Computed properties of CsGaBrF2 (Imm2)

CsGaBrF2 was modelled from CsTlClF2 (Imm2; itself made from CsTlF3 by substitution) by replacing Cl by Br, then replacing Tl by Ga.

The geometry is from PBE (420 eV cutoff) under symmetry constraints. Single-point runs followed with r2SCAN. Values from the machine-learned potential PET-MAD-S 1.6 follow a separate relaxation.

An atom moved by 0.8 Å as the cell relaxed, so its bonds may not be those that it was built with. The cell's proportions changed by 24% as it relaxed. A machine-learned potential finds that this structure, once disturbed, distorts and gains at least 18 meV per atom. The formation energy's elemental references include the Br2 molecule.

Band gap (eV): PBE gives 3.16, r2SCAN gives 3.60
Formation energy (eV/atom): PBE gives −2.089, PET-MAD-S 1.6 gives −2.283
Volume per atom (Å³): PBE gives 30.42, PET-MAD-S 1.6 gives 28.28
Harmonic-mean electron mass (m_e): PBE gives 0.912

In PBE the gap is nearly direct; the valence edge is mainly Br p and Ga s.

At 0 K, PBE finds it unstable, with imaginary vibration at the zone centre (down to 35i cm⁻¹).

{"space_group": "Imm2 (No. 44)", "abc_angstrom": [9.081, 9.153, 7.321], "angles": [90, 90, 90], "sites": [["F", "4d", 0, 0.1517, 0.761], ["F", "4c", 0.1706, 0, 0.0465], ["Br", "4d", 0, 0.2933, 0.2616], ["Cs", "4c", 0.2384, 0, 0.4628], ["Ga", "2b", 0.5, 0, 0.0156], ["Ga", "2a", 0, 0, 0.9207]]}

Computing times, on virtual CPUs of a shared Intel Xeon (Granite Rapids) server
Method | k-points | One run
PBE | 4×4×4 | 66 s on 1 CPU
r2SCAN | 4×4×4 | 5.6 min on 2 CPUs
PET-MAD-S 1.6 | n/a | under 1 s on 1 CPU
One run is the wall time to compute the 10-atom cell from scratch, at fixed geometry with those k-points, plus any analysis of its bands, orbitals and charges, which differs between methods.